Relaxed structures: C

A second layer was laid on a sheet of pure C, in different stackings. The atoms and the in-plane lattice relaxed, and the threefold axis kept the layers from sliding.

A sheet of C, relaxed in r2SCAN+rVV10 (VASP):
2
Lattice="-2.4575 0 0 1.2287 -2.1282 0 0 0 13.0006" pbc="T T F"
C -1.229 -0.709 6.5
C 0 0 6.5

A sheet of C, two layers, parallel, C over C, relaxed in r2SCAN+rVV10 (VASP):
4
Lattice="-2.4573 0 0 1.2287 -2.1281 0 0 0 16.4" pbc="T T F"
C 0 -1.419 6.401
C 0 0 6.401
C 0 -1.419 9.999
C 0 0 9.999

A sheet of C, two layers, parallel, C over a hollow, relaxed in r2SCAN+rVV10 (VASP):
4
Lattice="-2.4574 0 0 1.2287 -2.1282 0 0 0 16.4" pbc="T T F"
C 0 -1.419 6.513
C 0 0 6.513
C -1.229 -0.709 9.887
C 0 0 9.887
